Relaxed structures: NbN

In NbN, every Nb atom was replaced by In, Hf or Ta. Each began in the structure of NbN, and the atoms and the lattice relaxed within its symmetry.

NbN (Fm-3m), unstable to distortion according to a learned potential, relaxed in LDA (GPAW):
{"group": "Fm-3m", "cell": {"a": 4.34}, "sites": [["N", "4a", 0, 0, 0], ["Nb", "4b", 0, 0, 0.5]]}

HfN (Fm-3m), held on the lattice of NbN, relaxed in r2SCAN (VASP):
{"group": "Fm-3m", "cell": {"a": 4.411}, "sites": [["Hf", "4b", 0, 0, 0.5], ["N", "4a", 0, 0, 0]]}

HfN (Fm-3m), held on the lattice of NbN, relaxed in LDA (GPAW):
{"group": "Fm-3m", "cell": {"a": 4.34}, "sites": [["Hf", "4b", 0, 0, 0.5], ["N", "4a", 0, 0, 0]]}
